Relaxed structures: TiSn2Pt2Se10

Sheets with different numbers of (001) layers were taken from layered TiSn2Pt2Se10, stacked as in the bulk. Indices refer to the conventional cell of the ordered crystal (C2/m). Each sheet stands free in vacuum, and its atoms and in-plane lattice relaxed.

TiSn2Pt2Se10 (C2/m), relaxed in rVV10:
{"group": "C2/m", "cell": {"a": 33.401, "b": 3.828, "c": 5.713, "beta": 90.36}, "sites": [["Pt", "4i", 0.201, 0, 0.9934], ["Se", "4i", 0.0297, 0.5, 0.7368], ["Se", "4i", 0.0638, 0, 0.268], ["Se", "4i", 0.1393, 0, 0.726], ["Se", "4i", 0.1727, 0.5, 0.241], ["Se", "4i", 0.2342, 0.5, 0.7629], ["Sn", "4i", 0.0997, 0.5, 0.991], ["Ti", "2a", 0, 0, 0]]}

A sheet of TiSn2Pt2Se10 (C2/m), 1 layer, relaxed in r2SCAN+D3(BJ):
15
Lattice="3.7238 0 0 -1.8619 16.0946 0 0 0 16.1307" pbc="T T F"
Se 1.862 14.046 6.474
Se 1.862 1.007 6.561
Se 0 4.432 6.602
Se 0 10.557 6.647
Se 1.862 7.506 6.745
Sn 0 12.893 8.03
Ti 0 0 8.065
Sn 1.862 3.201 8.101
Pt 0 6.458 8.074
Pt 1.862 9.637 8.057
Se 0 8.589 9.386
Se 1.862 5.538 9.484
Se 1.862 11.662 9.529
Se 0 15.088 9.569
Se 0 2.049 9.657

A sheet of TiSn2Pt2Se10 (C2/m), 1 layer, relaxed in rVV10:
15
Lattice="3.7873 0 0 -1.8937 16.4417 0 0 0 16.1307" pbc="T T F"
Se 1.894 1.01 6.532
Se 1.894 14.384 6.451
Se 0 4.548 6.559
Se 0 10.783 6.621
Se 1.894 7.673 6.713
Sn 0 13.179 8.047
Ti 0 0 8.065
Sn 1.894 3.263 8.084
Pt 0 6.595 8.072
Pt 1.894 9.847 8.058
Se 0 8.769 9.417
Se 1.894 5.658 9.51
Se 1.894 11.894 9.572
Se 0 15.432 9.599
Se 0 2.057 9.679

A sheet of TiSn2Pt2Se10 (C2/m), 2 layers, relaxed in r2SCAN+D3(BJ):
30
Lattice="3.7284 0 0 -1.8642 16.1168 0 0 0 21.8419" pbc="T T F"
Se 1.864 14.023 6.349
Se 1.864 0.987 6.388
Se 0 4.442 6.462
Se 0 10.528 6.575
Se 1.864 7.501 6.662
Sn 1.864 3.177 7.925
Sn 0 12.884 7.909
Ti 1.864 16.109 7.915
Pt 0 6.437 7.976
Pt 1.864 9.62 7.992
Se 0 8.558 9.31
Se 1.864 5.491 9.362
Se 1.864 11.673 9.433
Se 0 15.109 9.403
Se 0 2.03 9.487
Se 1.864 0.973 12.439
Se 0 4.41 12.409
Se 1.864 14.053 12.355
Se 1.864 7.525 12.532
Se 0 10.591 12.48
Sn 1.864 3.198 13.933
Pt 0 6.463 13.85
Pt 1.864 9.645 13.865
Sn 0 12.905 13.917
Ti 1.864 16.09 13.927
Se 0 8.582 15.18
Se 1.864 5.555 15.267
Se 1.864 11.641 15.38
Se 0 2.059 15.492
Se 0 15.096 15.454

A sheet of TiSn2Pt2Se10 (C2/m), 2 layers, relaxed in rVV10:
30
Lattice="3.8068 0 0 -1.9034 16.5683 0 0 0 21.8419" pbc="T T F"
Se 1.903 1.041 6.38
Se 1.903 14.424 6.395
Se 0 4.647 6.572
Se 0 10.809 6.735
Se 1.903 7.736 6.832
Ti 0 0 7.884
Sn 1.903 3.257 8.008
Sn 0 13.283 8.038
Pt 0 6.633 8.169
Pt 1.903 9.908 8.192
Se 0 15.603 9.442
Se 1.903 5.635 9.549
Se 0 8.808 9.527
Se 0 2.015 9.56
Se 1.903 12.024 9.62
Se 0 4.509 12.222
Se 1.903 7.725 12.315
Se 0 10.898 12.293
Se 1.903 14.518 12.281
Se 1.903 0.929 12.399
Pt 0 6.625 13.65
Pt 1.903 9.9 13.673
Sn 1.903 3.25 13.804
Sn 0 13.276 13.834
Ti 1.903 16.533 13.958
Se 0 8.797 15.01
Se 1.903 5.724 15.106
Se 1.903 11.886 15.27
Se 0 2.109 15.447
Se 0 15.492 15.462
